Relaxed structures: YZn2Ge2

Films of YZn2Ge2 with (001) faces were cut to different thicknesses. Each has the bulk's composition, and bare surfaces. Indices refer to the conventional cell of the ordered crystal (Cmcm). The in-plane lattice was held at the bulk's, and all atoms relaxed.

YZn2Ge2 (Cmcm), relaxed in PBEsol:
{"group": "Cmcm", "cell": {"a": 3.983, "b": 22.378, "c": 3.973}, "sites": [["Ge", "4c", 0, 0.2501, 0.25], ["Ge", "4c", 0, 0.3833, 0.75], ["Y", "4c", 0, 0.1482, 0.75], ["Zn", "4c", 0, 0.0385, 0.25], ["Zn", "4c", 0, 0.4594, 0.25]]}

The (001) surface of YZn2Ge2 (Cmcm), 4.0 Å film, relaxed in PBEsol:
10
Lattice="3.9832 0 0 -1.9916 11.1831 0 0 0 14.9867" pbc="T T F"
Ge 1.992 1.369 5.764
Zn 1.992 11.126 5.999
Zn 0 9.922 6.623
Y 0 3.013 6.931
Ge 0 6.193 7.093
Ge 1.992 4.99 7.894
Y 1.992 8.17 8.056
Zn 1.992 1.261 8.363
Zn 0 0.057 8.988
Ge 0 9.814 9.222

The (001) surface of YZn2Ge2 (Cmcm), 6.0 Å film, relaxed in PBEsol:
15
Lattice="3.9832 0 0 -1.9916 11.1831 0 0 0 16.9734" pbc="T T F"
Ge 1.992 2.214 6.285
Y 1.992 8.097 6.383
Zn 0 0.731 6.511
Zn 0 10.373 6.473
Ge 0 5.959 6.74
Zn 1.992 0.973 8.487
Y 0 3.349 8.487
Ge 1.992 5.569 8.487
Ge 0 8.272 8.487
Zn 1.992 10.215 8.487
Ge 0 5.959 10.234
Zn 0 0.731 10.463
Zn 0 10.373 10.5
Y 1.992 8.097 10.59
Ge 1.992 2.214 10.688

The (001) surface of YZn2Ge2 (Cmcm), 7.9 Å film, relaxed in PBEsol:
20
Lattice="3.9832 0 0 -1.9916 11.1831 0 0 0 18.9601" pbc="T T F"
Ge 1.992 1.98 6.356
Zn 0 0.537 6.487
Y 1.992 8.025 6.515
Ge 0 5.883 6.713
Zn 0 10.254 6.653
Y 0 3.29 8.203
Ge 1.992 5.618 8.36
Zn 1.992 0.908 8.625
Ge 0 8.278 8.582
Zn 1.992 10.189 8.593
Zn 0 10.275 10.335
Zn 0 0.994 10.367
Ge 1.992 2.905 10.378
Ge 0 5.565 10.6
Y 1.992 7.894 10.758
Ge 1.992 5.3 12.247
Zn 1.992 0.929 12.307
Y 0 3.158 12.445
Zn 1.992 10.646 12.473
Ge 0 9.203 12.604
